Relaxed structures: BaPbRu2O6

The Ba and Pb atoms of BaPbRu2O6 were arranged in different patterns on the sites that they share. All patterns used one cell of 20 atoms with 4 of these sites, and the atoms and the lattice relaxed.

BaPbRu2O6 (P42/mcm), spin-polarized, unstable to distortion according to a learned potential, relaxed in PBE (SIESTA):
{"group": "P4_2/mcm", "cell": {"a": 5.675, "c": 8.093}, "sites": [["Ba", "2b", 0, 0, 0.25], ["O", "4e", 0, 0.5, 0.25], ["O", "4i", 0.2231, 0.2231, 0], ["O", "4j", 0.2863, 0.2863, 0.5], ["Pb", "2d", 0.5, 0.5, 0.25], ["Ru", "4f", 0, 0.5, 0]]}

BaPbRu2O6 (P4/nbm), spin-polarized, relaxed in PBE (SIESTA):
{"group": "P4/nbm", "origin": 2, "cell": {"a": 5.676, "c": 8.088}, "sites": [["Ba", "2c", 0.25, 0.75, 0], ["O", "2a", 0.25, 0.25, 0], ["O", "2b", 0.25, 0.25, 0.5], ["O", "8m", 0.0314, 0.5314, 0.2567], ["Pb", "2d", 0.25, 0.75, 0.5], ["Ru", "4g", 0.25, 0.25, 0.2521]]}
